Hexagonal LiAuGe from first principles

This crystal was derived from LiGaGe (P63mc) by replacing Ga by Au.

How was it computed?
PBEsol: plane-wave DFT, gave the structure
MACE-MPA-0: machine-learned potential, relaxed for itself

Computing times, on virtual CPUs of a shared Intel Xeon (Granite Rapids) server
Method | k-points | One run
PBEsol | 10×10×6 | 35 s on 1 CPU
r2SCAN | 10×10×6 | 22 s on 1 CPU
MACE-MPA-0 | n/a | under 1 s on 1 CPU
One run is the wall time to compute the 6-atom cell from scratch, at fixed geometry with those k-points, plus any analysis of its bands, orbitals and charges, which differs between methods.

The cell's proportions changed by 23% as it relaxed. The plasma energy is the unscreened one, from the bands' slopes on the Fermi surface, which was sampled on a fine grid of its own, and not on the k-mesh. It is not the plasmon's energy, which is shifted by transitions between bands. Among metals that have been measured, Drude fits to optical data mostly come within 10% of such values for simple and noble metals. They are up to about 40% lower for transition metals and their compounds, and lower still for strongly correlated ones. The mean over directions is a root mean square. Spin-orbit coupling can matter with Au: in tests on metals with 5d elements, it lowered the plasma energy by 5% typically and 17% at most. The resistivity is only the part that phonons cause in a perfect, ordered crystal, by the Boltzmann equation with harmonic phonons and no thermal expansion. In tests, half of 39 compounds measured 1.2 to 2 times PBEsol's, in part from their defects. A third measured more, carbides often several times as much, and a few somewhat less. Spin-orbit coupling is left out, and can matter with Au: in tests with Ta, W, Re, Ir and Pt, leaving it out put the resistivity 4 to 36% low. The mean over directions is the inverse of the mean conductivity, and is near a polycrystal's value.

What does the calculation predict?
Formation energy (eV/atom): PBEsol gives −0.396, MACE-MPA-0 gives −0.385
Volume per atom (Å³): PBEsol gives 16.27, MACE-MPA-0 gives 17.00
Resistivity from phonons at 300 K (mean over directions), in μΩ cm: PBEsol gives 20.1
Drude plasma energy (mean over directions), in eV: PBEsol gives 6.54

It has no band gap in PBEsol.

What is known of its stability?
At 0 K, PBEsol finds no imaginary vibration in a supercell of 108 atoms, though r2SCAN in a DFT program finds it unstable, with imaginary vibration at the zone centre (down to 33i cm⁻¹).

Where are the atoms?
The crystal is hexagonal (P63/mmc). Its primitive cell in extended XYZ format, in Å:
6
Lattice="4.4115 0 0 -2.2058 3.8205 0 0 0 5.7924" pbc="T T T"
Li 0 0 4.344
Li 0 0 1.448
Au 2.206 1.273 2.896
Au 0 2.547 0
Ge 0 2.547 2.896
Ge 2.206 1.273 0